Relaxed structures: Ca2PdZn2

In Ca2PdZn2, every Pd atom was replaced by Co, Ni, Pt or Au. Each began in the structure of Ca2PdZn2, and the atoms and the lattice relaxed within its symmetry.

Ca2PdZn2 (Immm), relaxed in PBEsol (VASP):
{"group": "Immm", "cell": {"a": 4.559, "b": 5.063, "c": 9.214}, "sites": [["Ca", "4i", 0, 0, 0.31], ["Pd", "2b", 0, 0.5, 0.5], ["Zn", "4g", 0, 0.2506, 0]]}

Ca2AuZn2 (Immm), relaxed in PBEsol (VASP):
{"group": "Immm", "cell": {"a": 4.567, "b": 5.192, "c": 9.198}, "sites": [["Au", "2b", 0, 0.5, 0.5], ["Ca", "4i", 0, 0, 0.3079], ["Zn", "4g", 0, 0.2563, 0]]}

Ca2CoZn2 (Immm), held on the lattice of Ca2PdZn2, spin-polarized, relaxed in PBEsol (VASP):
{"group": "Immm", "cell": {"a": 4.56, "b": 5.063, "c": 9.214}, "sites": [["Ca", "4i", 0, 0, 0.3146], ["Co", "2b", 0, 0.5, 0.5], ["Zn", "4g", 0, 0.2393, 0]]}
